Crystal record: MgHgGe2As4 (I-4)

MgHgGe2As4 was built from MgHgSn2As4 (I-4) by replacing Sn by Ge.

Method
We optimised the atoms and lattice with plane-wave r2SCAN in VASP, keeping the symmetry. For comparison we relaxed it with the hybrid HSE06 (VASP) and PBEsol (VASP).

Computing times, on virtual CPUs of a shared Intel Xeon server
Method | k-points | One run
r2SCAN (VASP) | 6×6×6 | not given
PBEsol (VASP) | 6×6×6 | not given
TASK (GPAW) | 6×6×6 | 8.2 min on 2 CPUs
HSE06 (VASP) | 3×3×3 | not given
One run is the wall time to compute the 8-atom cell from scratch, at fixed geometry with those k-points, plus any analysis of its bands, orbitals and charges, which differs between methods. Semilocal runs correct the energies, forces and stresses of HSE06 (VASP) for a coarse k-mesh, and a single run's time leaves them out.

Spin-orbit coupling is left out of the properties listed below, though the crystal holds Hg. The HSE06 k-mesh is coarse, which can put its gap about 0.1 eV off.

Structure
The crystal is tetragonal (I-4). Its primitive cell in extended XYZ format, in Å:
8
Lattice="-2.9809 2.9809 5.6217 2.9809 -2.9809 5.6217 2.9809 2.9809 -5.6217" pbc="T T T"
Mg 0 0 0
As -1.333 1.514 4.24
As 1.514 1.333 7.003
As 4.314 1.467 -1.381
As 1.467 1.648 1.381
Ge 0 0 5.622
Ge 0 2.981 2.811
Hg 2.981 0 2.811

Mg has 4 As at 2.60 Å; Hg has 4 As at 2.66 Å; Ge has 4 As at 2.44 Å.

Properties
Band gap (eV): r2SCAN gives 0.31, HSE06 gives 0.67, PBEsol gives 0.00
Formation energy (eV/atom): r2SCAN gives −0.185, HSE06 gives −0.200, PBEsol gives −0.098
Volume per atom (Å³): r2SCAN gives 24.98, HSE06 gives 24.94, PBEsol gives 24.89
Bulk modulus (GPa): r2SCAN gives 61, PBEsol gives 59
Harmonic-mean electron mass (m_e): r2SCAN gives 0.030
Harmonic-mean hole mass (m_e): r2SCAN gives 0.08

In r2SCAN the gap is direct; the valence edge is mainly As p; the conduction edge is mainly As s and Ge s. GAM in the program VASP disagrees on the volume per atom, giving 27.02 Å³.

Stability
At 0 K, PBEsol finds no imaginary vibration at the zone centre.